Relaxed structures: CsPbCO3F

In CsPbCO3F, one C atom in 6 was replaced by Si or Ge. All runs used one cell of 42 atoms, in which the atoms and the lattice relaxed.

Si substituting for C in CsPbCO3F (P-6m2), 1 in 6, relaxed in HSE06 (doubtful: the cell's symmetry or starting geometry may have kept it from a lower structure):
{"group": "P-62m", "cell": {"a": 9.572, "c": 9.955}, "sites": [["C", "1a", 0, 0, 0], ["C", "2c", "1/3", "2/3", 0], ["C", "2d", "1/3", "2/3", 0.5], ["Cs", "6i", 0, 0.3349, 0.2476], ["F", "6i", 0, 0.6621, 0.2491], ["O", "3f", 0, 0.1341, 0], ["O", "3g", 0, 0.1631, 0.5], ["O", "6j", 0.1981, 0.5338, 0], ["O", "6k", 0.1897, 0.5453, 0.5], ["Pb", "3f", 0, 0.6653, 0], ["Pb", "3g", 0, 0.6567, 0.5], ["Si", "1b", 0, 0, 0.5]]}

Si substituting for C in CsPbCO3F (P-6m2), 1 in 6, relaxed in PBEsol (doubtful: the cell's symmetry or starting geometry may have kept it from a lower structure):
{"group": "P-62m", "cell": {"a": 9.436, "c": 9.862}, "sites": [["C", "1b", 0, 0, 0.5], ["C", "2c", "1/3", "2/3", 0], ["C", "2d", "1/3", "2/3", 0.5], ["Cs", "6i", 0, 0.3364, 0.2523], ["F", "6i", 0, 0.6651, 0.2503], ["O", "3f", 0, 0.1668, 0], ["O", "3g", 0, 0.1371, 0.5], ["O", "6j", 0.1917, 0.5349, 0], ["O", "6k", 0.1963, 0.5296, 0.5], ["Pb", "3f", 0, 0.6574, 0], ["Pb", "3g", 0, 0.6669, 0.5], ["Si", "1a", 0, 0, 0]]}

Si substituting for C in CsPbCO3F (P-6m2), 1 in 6, relaxed in r2SCAN (doubtful: the cell's symmetry or starting geometry may have kept it from a lower structure):
{"group": "P-62m", "cell": {"a": 9.489, "c": 9.937}, "sites": [["C", "1b", 0, 0, 0.5], ["C", "2c", "1/3", "2/3", 0], ["C", "2d", "1/3", "2/3", 0.5], ["Cs", "6i", 0, 0.3361, 0.2523], ["F", "6i", 0, 0.6649, 0.2504], ["O", "3f", 0, 0.1648, 0], ["O", "3g", 0, 0.1359, 0.5], ["O", "6j", 0.1921, 0.5371, 0], ["O", "6k", 0.1975, 0.5308, 0.5], ["Pb", "3f", 0, 0.6569, 0], ["Pb", "3g", 0, 0.6667, 0.5], ["Si", "1a", 0, 0, 0]]}

Ge substituting for C in CsPbCO3F (P-6m2), 1 in 6, relaxed in HSE06 (doubtful: the cell's symmetry or starting geometry may have kept it from a lower structure):
{"group": "P-62m", "cell": {"a": 9.626, "c": 9.943}, "sites": [["C", "1a", 0, 0, 0], ["C", "2c", "1/3", "2/3", 0], ["C", "2d", "1/3", "2/3", 0.5], ["Cs", "6i", 0, 0.6617, 0.2462], ["F", "6i", 0, 0.336, 0.2486], ["Ge", "1b", 0, 0, 0.5], ["O", "3f", 0, 0.8666, 0], ["O", "3g", 0, 0.8253, 0.5], ["O", "6j", 0.2019, 0.6704, 0], ["O", "6k", 0.1883, 0.6386, 0.5], ["Pb", "3f", 0, 0.3321, 0], ["Pb", "3g", 0, 0.3437, 0.5]]}

Ge substituting for C in CsPbCO3F (P-6m2), 1 in 6, relaxed in PBEsol (doubtful: the cell's symmetry or starting geometry may have kept it from a lower structure):
{"group": "P-62m", "cell": {"a": 9.48, "c": 9.859}, "sites": [["C", "1b", 0, 0, 0.5], ["C", "2c", "1/3", "2/3", 0], ["C", "2d", "1/3", "2/3", 0.5], ["Cs", "6i", 0, 0.6616, 0.2538], ["F", "6i", 0, 0.3348, 0.2506], ["Ge", "1a", 0, 0, 0], ["O", "3f", 0, 0.8214, 0], ["O", "3g", 0, 0.8635, 0.5], ["O", "6j", 0.1904, 0.6521, 0], ["O", "6k", 0.1974, 0.6677, 0.5], ["Pb", "3f", 0, 0.3443, 0], ["Pb", "3g", 0, 0.3324, 0.5]]}

Ge substituting for C in CsPbCO3F (P-6m2), 1 in 6, relaxed in r2SCAN (doubtful: the cell's symmetry or starting geometry may have kept it from a lower structure):
{"group": "P-62m", "cell": {"a": 9.533, "c": 9.932}, "sites": [["C", "1b", 0, 0, 0.5], ["C", "2c", "1/3", "2/3", 0], ["C", "2d", "1/3", "2/3", 0.5], ["Cs", "6i", 0, 0.6619, 0.2538], ["F", "6i", 0, 0.3347, 0.2507], ["Ge", "1a", 0, 0, 0], ["O", "3f", 0, 0.8233, 0], ["O", "3g", 0, 0.8647, 0.5], ["O", "6j", 0.1907, 0.6501, 0], ["O", "6k", 0.1988, 0.668, 0.5], ["Pb", "3f", 0, 0.3447, 0], ["Pb", "3g", 0, 0.3324, 0.5]]}
